Relaxed structures: CrSb3Se6S2

In CrSb3Se6S2, every Sb atom was replaced by As or Bi. Each began in the structure of CrSb3Se6S2, and the atoms and the lattice relaxed within its symmetry.

CrAs3Se6S2 (C2/m), spin-polarized, relaxed in rev-vdW-DF2 (VASP):
{"group": "C2/m", "cell": {"a": 12.345, "b": 7.224, "c": 7.259, "beta": 125.38}, "sites": [["As", "2b", 0, 0.5, 0], ["As", "4e", 0.25, 0.25, 0], ["Cr", "2a", 0, 0, 0], ["S", "4i", 0.2315, 0, 0.2168], ["Se", "4i", 0.2401, 0, 0.7223], ["Se", "8j", 0.0078, 0.2392, 0.2524]]}

CrBi3Se6S2 (C2/m), spin-polarized, relaxed in rev-vdW-DF2 (VASP) (doubtful: it relaxed to a cell whose proportions differ from the given one's by over 8%):
{"group": "C2/m", "cell": {"a": 11.019, "b": 8.029, "c": 8.433, "beta": 126.21}, "sites": [["Bi", "2b", 0, 0.5, 0], ["Bi", "4f", 0.25, 0.25, 0.5], ["Cr", "2a", 0, 0, 0], ["S", "4i", 0.2436, 0.5, 0.7251], ["Se", "4i", 0.1792, 0, 0.6839], ["Se", "8j", 0.0637, 0.219, 0.8456]]}

CrBi3Se6S2 (C2/m), held on the lattice of CrSb3Se6S2, spin-polarized, relaxed in r2SCAN+rVV10 (VASP):
{"group": "C2/m", "cell": {"a": 12.91, "b": 7.503, "c": 7.468, "beta": 125.07}, "sites": [["Bi", "2b", 0, 0.5, 0], ["Bi", "4e", 0.25, 0.25, 0], ["Cr", "2a", 0, 0, 0], ["S", "4i", 0.226, 0, 0.2325], ["Se", "4i", 0.235, 0, 0.7019], ["Se", "8j", 0.014, 0.2265, 0.2654]]}

CrBi3Se6S2 (C2/m), held on the lattice of CrSb3Se6S2, spin-polarized, relaxed in rev-vdW-DF2 (VASP):
{"group": "C2/m", "cell": {"a": 12.838, "b": 7.561, "c": 7.407, "beta": 124.55}, "sites": [["Bi", "2b", 0, 0.5, 0], ["Bi", "4f", 0.25, 0.25, 0.5], ["Cr", "2a", 0, 0, 0], ["S", "4i", 0.2225, 0, 0.2122], ["Se", "4i", 0.231, 0, 0.7733], ["Se", "8j", 0.0172, 0.2222, 0.7641]]}
